Relaxed structures: TlAlF4

One point defect at a time was put into TlAlF4: F vacancy (1-fold site); F vacancy (2-fold site); Al vacancy. The perfect cell has 24 atoms. Its lattice was held, and the atoms relaxed.

TlAlF4 (C2/c), relaxed in r2SCAN:
{"group": "C2/c", "cell": {"a": 13.589, "b": 5.07, "c": 5.096, "beta": 111.47}, "sites": [["Al", "4d", 0.25, 0.25, 0.5], ["F", "8f", 0.1126, 0.3133, 0.3568], ["F", "8f", 0.2291, 0.0376, 0.7664], ["Tl", "4e", 0, 0.2383, 0.75]]}

TlAlF4 (C2/c), relaxed in r2SCAN+rVV10:
{"group": "C2/c", "cell": {"a": 13.461, "b": 5.033, "c": 5.056, "beta": 111.38}, "sites": [["Al", "4d", 0.25, 0.25, 0.5], ["F", "8f", 0.1119, 0.3176, 0.3545], ["F", "8f", 0.2276, 0.0439, 0.7711], ["Tl", "4e", 0, 0.2343, 0.75]]}

A neutral F vacancy (1-fold site) in TlAlF4 (C2/c), 24-atom cell, relaxed in r2SCAN:
23
Lattice="1.8663 5.0703 -4.7422 1.8663 -5.0703 -4.7422 -6.7943 2.5351 -0.002" pbc="T T T"
Tl -3.543 1.559 -8.252
F -0.452 2.485 -8.253
Al -0.593 -1.239 -7.114
F 0.983 -1.644 -6.482
F 1.126 3.504 -6.368
F -1.386 2.748 -5.984
F -1.439 -2.371 -5.935
F -0.704 0.178 -5.93
F -3.09 0.961 -5.517
Tl -4.564 3.475 -5.541
F -3.207 6.055 -5.316
Al -1.547 1.309 -4.775
F 0.01 -3.492 -4.194
F -0.011 1.723 -4.072
F -1.808 -0.124 -3.594
F -2.388 2.438 -3.595
F -1.681 4.95 -3.602
Tl -5.111 0.807 -3.421
F -4.041 4.278 -3.007
Al -2.265 -1.278 -2.304
Tl -6.177 3.626 -1.426
F -2.778 0.131 -1.337
Al -3.458 1.289 -0.023

A neutral F vacancy (1-fold site) in TlAlF4 (C2/c), 24-atom cell, relaxed in PBEsol:
23
Lattice="1.8643 5.0739 -4.7496 1.8643 -5.0739 -4.7496 -6.7906 2.537 -0.0033" pbc="T T T"
Tl -3.545 1.57 -8.261
F -0.453 2.471 -8.256
Al -0.591 -1.237 -7.128
F 0.993 -1.637 -6.492
F 1.13 3.519 -6.37
F -0.695 0.193 -5.952
F -1.398 2.762 -5.985
F -1.442 -2.356 -5.933
F -3.102 0.964 -5.526
Tl -4.566 3.462 -5.531
F -3.214 6.067 -5.334
Al -1.548 1.31 -4.782
F 0.026 -3.509 -4.209
F -0.006 1.718 -4.071
F -1.807 -0.139 -3.617
F -2.397 2.428 -3.591
F -1.674 4.941 -3.624
Tl -5.114 0.801 -3.42
F -4.046 4.281 -3.016
Al -2.266 -1.28 -2.309
F -2.785 0.147 -1.363
Tl -6.164 3.628 -1.428
Al -3.455 1.29 -0.028

A neutral F vacancy (1-fold site) in TlAlF4 (C2/c), 24-atom cell, relaxed in r2SCAN+rVV10:
23
Lattice="1.8466 5.0328 -4.7068 1.8466 -5.0328 -4.7068 -6.7303 2.5164 -0.0049" pbc="T T T"
Tl 3.211 -0.97 -8.195
F -0.501 2.419 -8.161
Al -0.591 -1.232 -7.06
F 0.977 -1.647 -6.413
F 1.109 3.445 -6.324
F -1.451 -2.312 -5.85
F -0.67 0.224 -5.929
F -1.409 2.779 -5.897
F -3.066 0.943 -5.495
Tl -4.508 3.472 -5.539
F -3.182 5.982 -5.295
Al -1.531 1.3 -4.742
F 0.003 -3.443 -4.119
F 0 1.724 -4.033
F -1.76 -0.168 -3.611
F -1.643 4.862 -3.614
F -2.388 2.373 -3.53
Tl -5.055 0.836 -3.411
F -4.012 4.253 -2.998
Al -2.259 -1.267 -2.294
F -2.701 0.184 -1.352
Tl -6.134 3.59 -1.404
Al -3.426 1.278 -0.018

A neutral F vacancy (2-fold site) in TlAlF4 (C2/c), 24-atom cell, spin-polarized, relaxed in r2SCAN:
23
Lattice="1.8663 5.0703 -4.7422 1.8663 -5.0703 -4.7422 -6.7943 2.5351 -0.002" pbc="T T T"
Al 0.332 1.271 -9.481
F -0.466 2.357 -8.235
Al -0.599 -1.261 -7.114
Al -0.604 3.799 -7.114
F 1.002 -1.595 -6.448
F 0.962 3.43 -6.412
F -0.743 0.181 -5.987
F -1.368 -2.354 -5.859
Tl -4.268 3.644 -5.87
F -3.119 0.952 -5.442
F -3.129 6.027 -5.435
Al -1.534 1.258 -4.743
F 0.063 -3.478 -4.059
F 0.046 1.639 -4.085
F -1.681 -0.18 -3.615
Tl 1.408 3.884 -3.64
F -1.703 4.896 -3.627
Tl 1.322 -1.222 -3.532
F -2.326 2.367 -3.513
F -4.071 -0.943 -3.029
F -4.073 4.131 -3.033
F -2.619 0.17 -1.242
Tl 0.473 1.248 -1.217

A neutral F vacancy (2-fold site) in TlAlF4 (C2/c), 24-atom cell, spin-polarized, relaxed in PBEsol:
23
Lattice="1.8643 5.0739 -4.7496 1.8643 -5.0739 -4.7496 -6.7906 2.537 -0.0033" pbc="T T T"
Al 0.327 1.275 -9.494
F -0.477 2.34 -8.226
Al -0.603 -1.256 -7.122
F 1.003 -1.584 -6.451
F 0.942 3.425 -6.396
F -0.743 0.211 -6.016
Tl -4.188 3.614 -5.856
F -1.377 -2.333 -5.848
F -3.127 0.947 -5.444
F -3.141 6.045 -5.447
Al -1.538 1.248 -4.739
F 0.068 -3.488 -4.067
F 0.041 1.661 -4.095
Tl 1.412 3.894 -3.671
F -1.703 4.88 -3.655
F -1.651 -0.201 -3.631
Tl 1.308 -1.234 -3.531
F -2.34 2.353 -3.503
F -4.07 -0.941 -3.053
F -4.083 4.131 -3.04
Al -2.466 -1.263 -2.386
F -2.622 0.186 -1.264
Tl 0.462 1.259 -1.241

A neutral F vacancy (2-fold site) in TlAlF4 (C2/c), 24-atom cell, spin-polarized, relaxed in r2SCAN+rVV10:
23
Lattice="1.8466 5.0328 -4.7068 1.8466 -5.0328 -4.7068 -6.7303 2.5164 -0.0049" pbc="T T T"
Al 0.325 1.262 -9.412
Tl 3.236 -1.152 -8.285
F -0.495 2.304 -8.151
Al -0.595 -1.253 -7.064
Al -0.602 3.765 -7.054
F 0.996 -1.611 -6.393
F 0.967 3.394 -6.362
F -0.701 0.209 -5.966
F -1.388 -2.303 -5.794
Tl -4.289 3.633 -5.836
F -3.093 0.932 -5.428
F -3.107 5.963 -5.407
Al -1.518 1.254 -4.716
F 0.065 -3.428 -4.016
F 0.05 1.64 -4.034
F -1.654 -0.211 -3.618
F -1.656 4.827 -3.625
Tl 1.331 -1.19 -3.517
F -2.338 2.319 -3.471
F -4.047 -0.924 -3.001
F -4.041 4.126 -3.022
F -2.561 0.205 -1.257
Tl 0.469 1.203 -1.199

A neutral Al vacancy in TlAlF4 (C2/c), 24-atom cell, relaxed in r2SCAN:
23
Lattice="1.8663 5.0703 -4.7422 1.8663 -5.0703 -4.7422 -6.7943 2.5351 -0.002" pbc="T T T"
F 0.938 2.108 -8.015
F 1.155 -1.52 -6.77
Tl -3.209 3.569 -6.818
Tl 2.168 -3.525 -5.853
F -0.64 0.138 -5.927
F -1.329 2.657 -5.854
F -0.982 -2.4 -5.766
F -3.093 0.872 -5.564
F 2.129 2.459 -5.616
Al -1.531 1.268 -4.743
F -3.154 -3 -4.53
F -5.19 0.076 -3.87
F 0.031 1.663 -3.922
F -2.08 4.935 -3.721
F -1.732 -0.122 -3.633
F -2.422 2.398 -3.559
Tl -5.23 6.06 -3.633
Tl 0.147 -1.034 -2.669
F -4.217 4.055 -2.717
Al -2.464 3.803 -2.372
F -4 0.427 -1.472
F -1.774 0.465 -0.214
Al -3.397 1.268 -0.001

A neutral Al vacancy in TlAlF4 (C2/c), 24-atom cell, relaxed in PBEsol:
23
Lattice="1.8643 5.0739 -4.7496 1.8643 -5.0739 -4.7496 -6.7906 2.537 -0.0033" pbc="T T T"
F -1.301 2.073 -9.279
F 0.937 2.103 -8.023
F 1.16 -1.527 -6.78
Tl -3.212 3.579 -6.825
Tl 2.169 -3.532 -5.868
F -0.631 0.141 -5.938
F -1.337 2.661 -5.87
F -0.992 -2.396 -5.772
F -3.099 0.871 -5.576
F 2.115 2.475 -5.632
Al -1.531 1.268 -4.751
F -5.177 0.062 -3.87
F 0.037 1.666 -3.926
F -2.07 4.932 -3.731
F -1.725 -0.124 -3.633
F -2.431 2.396 -3.565
Tl -5.231 6.069 -3.634
Tl 0.15 -1.042 -2.678
F -4.222 4.064 -2.723
Al -2.463 3.805 -2.376
F -3.999 0.434 -1.479
F -1.76 0.464 -0.224
Al -3.395 1.268 -0.002

A neutral Al vacancy in TlAlF4 (C2/c), 24-atom cell, relaxed in r2SCAN+rVV10:
23
Lattice="1.8466 5.0328 -4.7068 1.8466 -5.0328 -4.7068 -6.7303 2.5164 -0.0049" pbc="T T T"
F 0.942 2.037 -7.92
F 1.168 -1.488 -6.764
Tl -3.19 3.544 -6.756
F -0.616 0.166 -5.909
Tl 2.194 -3.527 -5.803
F -1.291 2.679 -5.773
F -0.919 -2.362 -5.678
F -3.073 0.895 -5.556
F 2.1 2.433 -5.533
F 0.085 5.446 -4.931
Al -1.519 1.258 -4.709
F -3.123 -2.929 -4.487
F -5.137 0.083 -3.885
F 0.036 1.621 -3.863
F -2.118 4.878 -3.74
F -1.746 -0.163 -3.646
Tl -5.231 6.044 -3.616
F -2.421 2.351 -3.51
Tl 0.153 -1.028 -2.663
F -4.205 4.005 -2.655
Al -2.442 3.775 -2.356
F -3.979 0.479 -1.499
Al -3.365 1.258 -0.002
